Relaxed structures: TiPt

In TiPt at 9 GPa, every Pt atom was replaced by Ni or Zn. Each began in the structure of TiPt, and the atoms and the lattice relaxed at 9 GPa within its symmetry.

TiPt (Pm-3m), at 9 GPa, relaxed in PBE (Quantum ESPRESSO):
{"group": "Pm-3m", "cell": {"a": 3.131}, "sites": [["Pt", "1a", 0, 0, 0], ["Ti", "1b", 0.5, 0.5, 0.5]]}

TiNi (Pm-3m), at 9 GPa, relaxed in PBEsol (VASP):
{"group": "Pm-3m", "cell": {"a": 2.922}, "sites": [["Ni", "1a", 0, 0, 0], ["Ti", "1b", 0.5, 0.5, 0.5]]}

TiNi (Pm-3m), at 9 GPa, relaxed in PBE (Quantum ESPRESSO):
{"group": "Pm-3m", "cell": {"a": 2.96}, "sites": [["Ni", "1a", 0, 0, 0], ["Ti", "1b", 0.5, 0.5, 0.5]]}

TiNi (Pm-3m), at 9 GPa, relaxed in r2SCAN (VASP):
{"group": "Pm-3m", "cell": {"a": 2.943}, "sites": [["Ni", "1a", 0, 0, 0], ["Ti", "1b", 0.5, 0.5, 0.5]]}

TiZn (Pm-3m), at 9 GPa, relaxed in PBEsol (VASP):
{"group": "Pm-3m", "cell": {"a": 3.037}, "sites": [["Ti", "1b", 0.5, 0.5, 0.5], ["Zn", "1a", 0, 0, 0]]}

TiZn (Pm-3m), at 9 GPa, relaxed in PBE (Quantum ESPRESSO):
{"group": "Pm-3m", "cell": {"a": 3.072}, "sites": [["Ti", "1b", 0.5, 0.5, 0.5], ["Zn", "1a", 0, 0, 0]]}

TiZn (Pm-3m), at 9 GPa, relaxed in r2SCAN (VASP):
{"group": "Pm-3m", "cell": {"a": 3.059}, "sites": [["Ti", "1b", 0.5, 0.5, 0.5], ["Zn", "1a", 0, 0, 0]]}
